Monoclinic Sc2PtSn from first principles

The starting structure is a calculated one from the Alexandria database (agm005627603).

r2SCAN: meta-GGA DFT (our DFT code), gave the structure
HSE06: hybrid DFT (our DFT code), at the r2SCAN geometry
PBEsol: plane-wave DFT (our DFT code), relaxed for itself
PET-MAD-S 1.6: machine-learned potential, relaxed for itself

Computing times, on virtual CPUs of a shared AMD EPYC server
Method | k-points | One run
r2SCAN (our DFT code) | 8×9×6 | 1.7 min on 1 CPU
r2SCAN (VASP) | 8×9×6 | not given
PBEsol (our DFT code) | 8×9×6 | 86 s on 1 CPU
r2SCAN+SOC (our DFT code) | 8×9×6 | 2.5 min on 4 CPUs
MGGAC (VASP) | 8×9×6 | not given
HSE06 (our DFT code) | 8×9×6 | 2.3 min on 12 CPUs
PET-MAD-S 1.6 | n/a | under 1 s on 1 CPU
One run is the wall time to compute the 8-atom cell from scratch, at fixed geometry with those k-points, plus any analysis of its bands, orbitals and charges, which differs between methods.

HSE06 tends to make a metal's bands too wide and its moments too large, so a GGA is often nearer to measurement. The density of states is a broadened average over interpolated bands, and can be 20% or more from the value at the Fermi level itself.

The crystal is monoclinic (P21/m). Its primitive cell in JSON:
{"lattice_angstrom": [[5.7208, 0.0, 0.005], [0.0, 4.4145, 0.0], [-2.6922, 0.0, 6.5873]], "species": ["Sc", "Sc", "Sc", "Sc", "Sn", "Sn", "Pt", "Pt"], "fractional": [[0.1682, 0.75, 0.4373], [0.8318, 0.25, 0.5627], [0.2563, 0.75, 0.918], [0.7437, 0.25, 0.082], [0.6958, 0.75, 0.7721], [0.3042, 0.25, 0.2279], [0.6488, 0.75, 0.3083], [0.3512, 0.25, 0.6917]]}

Property | r2SCAN | HSE06 | PBEsol | PET-MAD-S 1.6
Formation energy (eV/atom) | −1.065 | n/a | −0.997 | −1.042
Volume per atom (Å³) | 20.80 | n/a | 20.21 | 20.77
Bulk modulus (GPa) | n/a | n/a | 104 | 90
Density of states at E_F (states/eV per atom) | 0.21 | 0.13 | 0.34 | n/a
Shear modulus (GPa) | n/a | n/a | 46 | 41
Debye temperature from elasticity (K) | n/a | n/a | 286 | 273
Highest phonon at Γ (cm⁻¹) | n/a | n/a | 261 | 254

It has no band gap in r2SCAN, and the states at the Fermi level are mainly Sc d. It has none in HSE06 either.

At 0 K, PBEsol finds no imaginary vibration at the zone centre.